Relaxed structures: Si3N4

In Si3N4, every N atom was replaced by P, As or Sb. Each began in the structure of Si3N4, and the atoms and the lattice relaxed within its symmetry.

Si3N4 (P63/m), relaxed in r2SCAN+SOC (our DFT code):
{"group": "P6_3/m", "cell": {"a": 7.606, "c": 2.906}, "sites": [["N", "2d", "1/3", "2/3", 0.75], ["N", "6h", 0.0313, 0.7009, 0.25], ["Si", "6h", 0.1754, 0.7694, 0.75]]}

Si3N4 (P63/m), relaxed in PBE0 (VASP):
{"group": "P6_3/m", "cell": {"a": 7.593, "c": 2.9}, "sites": [["N", "2d", "1/3", "2/3", 0.75], ["N", "6h", 0.0309, 0.7007, 0.25], ["Si", "6h", 0.1751, 0.769, 0.75]]}

Si3P4 (P63/m), unstable to distortion according to a learned potential, relaxed in r2SCAN (our DFT code):
{"group": "P6_3/m", "cell": {"a": 9.768, "c": 3.643}, "sites": [["P", "2d", "1/3", "2/3", 0.75], ["P", "6h", 0.0236, 0.6656, 0.25], ["Si", "6h", 0.1725, 0.7676, 0.75]]}

Si3P4 (P63/m), unstable to distortion according to a learned potential, relaxed in BEEF-vdW (VASP):
{"group": "P6_3/m", "cell": {"a": 9.79, "c": 3.667}, "sites": [["P", "2d", "1/3", "2/3", 0.75], ["P", "6h", 0.0274, 0.6607, 0.25], ["Si", "6h", 0.1754, 0.7723, 0.75]]}

Si3P4 (P63/m), unstable to distortion according to a learned potential, relaxed in r2SCAN+SOC (our DFT code):
{"group": "P6_3/m", "cell": {"a": 9.768, "c": 3.642}, "sites": [["P", "2d", "1/3", "2/3", 0.75], ["P", "6h", 0.0235, 0.6655, 0.25], ["Si", "6h", 0.1724, 0.7676, 0.75]]}

Si3P4 (P63/m), unstable to distortion according to a learned potential, relaxed in HSE06 (our DFT code):
{"group": "P6_3/m", "cell": {"a": 9.737, "c": 3.641}, "sites": [["P", "2d", "1/3", "2/3", 0.75], ["P", "6h", 0.023, 0.6622, 0.25], ["Si", "6h", 0.1717, 0.7672, 0.75]]}

Si3As4 (P63/m), unstable to distortion according to a learned potential, relaxed in r2SCAN (our DFT code):
{"group": "P6_3/m", "cell": {"a": 10.18, "c": 3.865}, "sites": [["As", "2d", "1/3", "2/3", 0.75], ["As", "6h", 0.0352, 0.6516, 0.25], ["Si", "6h", 0.1802, 0.7803, 0.75]]}

Si3As4 (P63/m), unstable to distortion according to a learned potential, relaxed in BEEF-vdW (VASP):
{"group": "P6_3/m", "cell": {"a": 10.266, "c": 3.954}, "sites": [["As", "2d", "1/3", "2/3", 0.75], ["As", "6h", 0.0415, 0.6502, 0.25], ["Si", "6h", 0.1822, 0.7857, 0.75]]}

Si3As4 (P63/m), unstable to distortion according to a learned potential, relaxed in r2SCAN+SOC (our DFT code):
{"group": "P6_3/m", "cell": {"a": 10.187, "c": 3.86}, "sites": [["As", "2d", "1/3", "2/3", 0.75], ["As", "6h", 0.0351, 0.6517, 0.25], ["Si", "6h", 0.1803, 0.7802, 0.75]]}

Si3As4 (P63/m), unstable to distortion according to a learned potential, relaxed in HSE06 (our DFT code):
{"group": "P6_3/m", "cell": {"a": 10.155, "c": 3.858}, "sites": [["As", "2d", "1/3", "2/3", 0.75], ["As", "6h", 0.0344, 0.6494, 0.25], ["Si", "6h", 0.1799, 0.7792, 0.75]]}

Si3As4 (P63/m), unstable to distortion according to a learned potential, relaxed in PBE0 (VASP):
{"group": "P6_3/m", "cell": {"a": 10.122, "c": 3.847}, "sites": [["As", "2d", "1/3", "2/3", 0.75], ["As", "6h", 0.0337, 0.6491, 0.25], ["Si", "6h", 0.1798, 0.7783, 0.75]]}

Si3Sb4 (P63/m), unstable to distortion according to a learned potential, relaxed in r2SCAN (our DFT code):
{"group": "P6_3/m", "cell": {"a": 10.989, "c": 4.331}, "sites": [["Sb", "2d", "1/3", "2/3", 0.75], ["Sb", "6h", 0.0467, 0.647, 0.25], ["Si", "6h", 0.182, 0.7891, 0.75]]}

Si3Sb4 (P63/m), unstable to distortion according to a learned potential, relaxed in LDA (VASP):
{"group": "P6_3/m", "cell": {"a": 10.805, "c": 4.296}, "sites": [["Sb", "2d", "1/3", "2/3", 0.75], ["Sb", "6h", 0.0491, 0.6408, 0.25], ["Si", "6h", 0.1814, 0.7912, 0.75]]}

Si3Sb4 (P63/m), unstable to distortion according to a learned potential, relaxed in BEEF-vdW (VASP):
{"group": "P6_3/m", "cell": {"a": 11.092, "c": 4.388}, "sites": [["Sb", "2d", "1/3", "2/3", 0.75], ["Sb", "6h", 0.0506, 0.6469, 0.25], ["Si", "6h", 0.1834, 0.7925, 0.75]]}

Si3Sb4 (P63/m), unstable to distortion according to a learned potential, relaxed in r2SCAN+SOC (our DFT code):
{"group": "P6_3/m", "cell": {"a": 10.99, "c": 4.334}, "sites": [["Sb", "2d", "1/3", "2/3", 0.75], ["Sb", "6h", 0.0463, 0.647, 0.25], ["Si", "6h", 0.1817, 0.7888, 0.75]]}

Si3Sb4 (P63/m), unstable to distortion according to a learned potential, relaxed in HSE06 (our DFT code):
{"group": "P6_3/m", "cell": {"a": 10.923, "c": 4.315}, "sites": [["Sb", "2d", "1/3", "2/3", 0.75], ["Sb", "6h", 0.047, 0.6454, 0.25], ["Si", "6h", 0.1819, 0.7891, 0.75]]}
